Relaxed structures: Si2N2O

Biaxial strain was applied to Si2N2O in the (010) plane. Positive strain is tensile. The atoms and the rest of the lattice relaxed, so that the only stress is the imposed one.

Si2N2O (Cmc21), relaxed in PBE (SIESTA):
{"group": "Cmc2_1", "cell": {"a": 8.974, "b": 5.517, "c": 4.885}, "sites": [["N", "8b", 0.2127, 0.1261, 0.1199], ["O", "4a", 0, 0.2273, 0.7086], ["Si", "8b", 0.175, 0.1535, 0.7722]]}

Si2N2O (Cmc21), -1.2% biaxial strain in the (010) plane, relaxed in PBEsol (VASP):
{"group": "Cmc2_1", "cell": {"a": 8.824, "b": 5.551, "c": 4.809}, "sites": [["N", "8b", 0.216, 0.1247, 0.1198], ["O", "4a", 0, 0.217, 0.7107], ["Si", "8b", 0.1768, 0.1509, 0.7712]]}

Si2N2O (Cmc21), -1.2% biaxial strain in the (010) plane, relaxed in PBE (SIESTA):
{"group": "Cmc2_1", "cell": {"a": 8.863, "b": 5.535, "c": 4.827}, "sites": [["N", "8b", 0.2098, 0.1272, 0.1237], ["O", "4a", 0, 0.2339, 0.7007], ["Si", "8b", 0.1748, 0.1539, 0.7724]]}

Si2N2O (Cmc21), +1.2% biaxial strain in the (010) plane, relaxed in PBEsol (VASP):
{"group": "Cmc2_1", "cell": {"a": 9.038, "b": 5.488, "c": 4.926}, "sites": [["N", "8b", 0.2205, 0.1233, 0.1126], ["O", "4a", 0, 0.2056, 0.7262], ["Si", "8b", 0.1767, 0.1507, 0.7707]]}

Si2N2O (Cmc21), +1.2% biaxial strain in the (010) plane, relaxed in PBE (SIESTA):
{"group": "Cmc2_1", "cell": {"a": 9.079, "b": 5.5, "c": 4.944}, "sites": [["N", "8b", 0.2154, 0.1252, 0.1163], ["O", "4a", 0, 0.2207, 0.7163], ["Si", "8b", 0.1753, 0.153, 0.7719]]}

Si2N2O (Cmc21), +2.4% biaxial strain in the (010) plane, relaxed in PBEsol (VASP):
{"group": "Cmc2_1", "cell": {"a": 9.145, "b": 5.454, "c": 4.985}, "sites": [["N", "8b", 0.2219, 0.1231, 0.1097], ["O", "4a", 0, 0.201, 0.7325], ["Si", "8b", 0.1764, 0.1507, 0.7705]]}

Si2N2O (Cmc21), +2.4% biaxial strain in the (010) plane, relaxed in PBE (SIESTA):
{"group": "Cmc2_1", "cell": {"a": 9.186, "b": 5.479, "c": 5.002}, "sites": [["N", "8b", 0.2177, 0.1244, 0.113], ["O", "4a", 0, 0.2145, 0.7238], ["Si", "8b", 0.1754, 0.1527, 0.7715]]}

Si2N2O (Cmc21), +2.4% biaxial strain in the (010) plane, other dimensions held, relaxed in PBEsol (VASP):
{"group": "Cmc2_1", "cell": {"a": 9.145, "b": 5.521, "c": 4.985}, "sites": [["N", "8b", 0.224, 0.1225, 0.1094], ["O", "4a", 0, 0.1941, 0.7339], ["Si", "8b", 0.1772, 0.1489, 0.77]]}

Si2N2O (Cmc21), +2.4% biaxial strain in the (010) plane, other dimensions held, relaxed in PBE (SIESTA):
{"group": "Cmc2_1", "cell": {"a": 9.186, "b": 5.517, "c": 5.002}, "sites": [["N", "8b", 0.2193, 0.1238, 0.1126], ["O", "4a", 0, 0.2098, 0.725], ["Si", "8b", 0.176, 0.1515, 0.7712]]}
